Ag2ZnGeS2Te2 (Fmm2)

Ag2ZnGeS2Te2 was built from Ag2ZnSnS2Te2 (Fmm2) by replacing Sn by Ge.

Structure relaxed by r2SCAN in our DFT code. Relaxed separately: the hybrid HSE06 (our DFT code) and PBEsol (our DFT code).

Computing times, on virtual CPUs of a shared AMD EPYC server
Method | k-points | One run
r2SCAN (our DFT code) | 7×7×7 | 2.8 min on 1 CPU
PBEsol (our DFT code) | 7×7×7 | 1.8 min on 1 CPU
r2SCAN+SOC (our DFT code) | 7×7×7 | 2.8 min on 2 CPUs
TASK (VASP) | 7×7×7 | not given
r2SCAN0+SOC (our DFT code) | 3×3×3 | 2.7 min on 8 CPUs
HSE06 (our DFT code) | 7×7×7 | 75 s on 12 CPUs
One run is the wall time to compute the 8-atom cell from scratch, at fixed geometry with those k-points, plus any analysis of its bands, orbitals and charges, which differs between methods. Semilocal runs correct the energies, forces and stresses of r2SCAN0+SOC (our DFT code) for a coarse k-mesh, and a single run's time leaves them out.

Spin-orbit coupling is left out of the properties listed below, though the crystal holds Te. The formation energy's elemental references include the S8 molecule.

data_Ag2ZnGeS2Te2
_symmetry_space_group_name_H-M 'Fmm2'
_symmetry_Int_Tables_number 42
_cell_length_a 7.915
_cell_length_b 8.431
_cell_length_c 12.377
_cell_angle_alpha 90
_cell_angle_beta 90
_cell_angle_gamma 90
loop_
_atom_site_label
_atom_site_fract_x
_atom_site_fract_y
_atom_site_fract_z
S1 0.2637 0 0.1124
Zn1 0 0 0.2135
Ag1 0.25 0.25 0.0013
Ge1 0 0 0.7205
Te1 0 0.251 0.3417

Zn has 2 S at 2.43 and 2 Te at 2.65 Å; Ag has 2 S at 2.52 and 2 Te at 2.80 Å; Ge has 2 S at 2.30 and 2 Te at 2.58 Å.

Band gap (eV): r2SCAN gives 0.00, HSE06 gives 0.20, PBEsol gives 0.00
Formation energy (eV/atom): r2SCAN gives −0.282, HSE06 gives −0.314, PBEsol gives −0.193
Volume per atom (Å³): r2SCAN gives 25.81, HSE06 gives 26.09, PBEsol gives 25.02
Highest TO phonon at Γ (cm⁻¹): r2SCAN gives 311, PBEsol gives 300

It has no band gap in r2SCAN.

At 0 K, r2SCAN finds no imaginary vibration at the zone centre.